Relaxed structures: VPd3

In VPd3, one V atom in 8 was replaced by Zr, Pb or Bi. All runs used one cell of 32 atoms, in which the atoms and the lattice relaxed.

Zr substituting for V in VPd3 (Pm-3m), 1 in 8, spin-polarized, not the ground state, relaxed in PBEsol (our DFT code):
{"group": "Pm-3m", "cell": {"a": 7.711}, "sites": [["Pd", "12i", 0, 0.2538, 0.2538], ["Pd", "12j", 0.2507, 0.2507, 0.5], ["V", "1b", 0.5, 0.5, 0.5], ["V", "3c", 0, 0.5, 0.5], ["V", "3d", 0, 0, 0.5], ["Zr", "1a", 0, 0, 0]]}

Zr substituting for V in VPd3 (Pm-3m), 1 in 8, spin-polarized, not the ground state, relaxed in r2SCAN (VASP) (doubtful):
{"group": "Pm-3m", "cell": {"a": 7.798}, "sites": [["Pd", "12i", 0, 0.2531, 0.2531], ["Pd", "12j", 0.2501, 0.2501, 0.5], ["V", "1b", 0.5, 0.5, 0.5], ["V", "3c", 0, 0.5, 0.5], ["V", "3d", 0, 0, 0.5], ["Zr", "1a", 0, 0, 0]]}

Pb substituting for V in VPd3 (Pm-3m), 1 in 8, spin-polarized, not the ground state, relaxed in PBEsol (our DFT code):
{"group": "Pm-3m", "cell": {"a": 7.726}, "sites": [["Pb", "1a", 0, 0, 0], ["Pd", "12i", 0, 0.2581, 0.2581], ["Pd", "12j", 0.2519, 0.2519, 0.5], ["V", "1b", 0.5, 0.5, 0.5], ["V", "3c", 0, 0.5, 0.5], ["V", "3d", 0, 0, 0.5]]}

Pb substituting for V in VPd3 (Pm-3m), 1 in 8, spin-polarized, not the ground state, relaxed in r2SCAN (VASP) (doubtful):
{"group": "Pm-3m", "cell": {"a": 7.814}, "sites": [["Pb", "1a", 0, 0, 0], ["Pd", "12i", 0, 0.257, 0.257], ["Pd", "12j", 0.2509, 0.2509, 0.5], ["V", "1b", 0.5, 0.5, 0.5], ["V", "3c", 0, 0.5, 0.5], ["V", "3d", 0, 0, 0.5]]}

Bi substituting for V in VPd3 (Pm-3m), 1 in 8, spin-polarized, not the ground state, relaxed in PBEsol (our DFT code):
{"group": "Pm-3m", "cell": {"a": 7.734}, "sites": [["Bi", "1a", 0, 0, 0], ["Pd", "12i", 0, 0.2586, 0.2586], ["Pd", "12j", 0.2522, 0.2522, 0.5], ["V", "1b", 0.5, 0.5, 0.5], ["V", "3c", 0, 0.5, 0.5], ["V", "3d", 0, 0, 0.5]]}

Bi substituting for V in VPd3 (Pm-3m), 1 in 8, spin-polarized, not the ground state, relaxed in r2SCAN (VASP) (doubtful):
{"group": "Pm-3m", "cell": {"a": 7.825}, "sites": [["Bi", "1a", 0, 0, 0], ["Pd", "12i", 0, 0.2573, 0.2573], ["Pd", "12j", 0.2514, 0.2514, 0.5], ["V", "1b", 0.5, 0.5, 0.5], ["V", "3c", 0, 0.5, 0.5], ["V", "3d", 0, 0, 0.5]]}
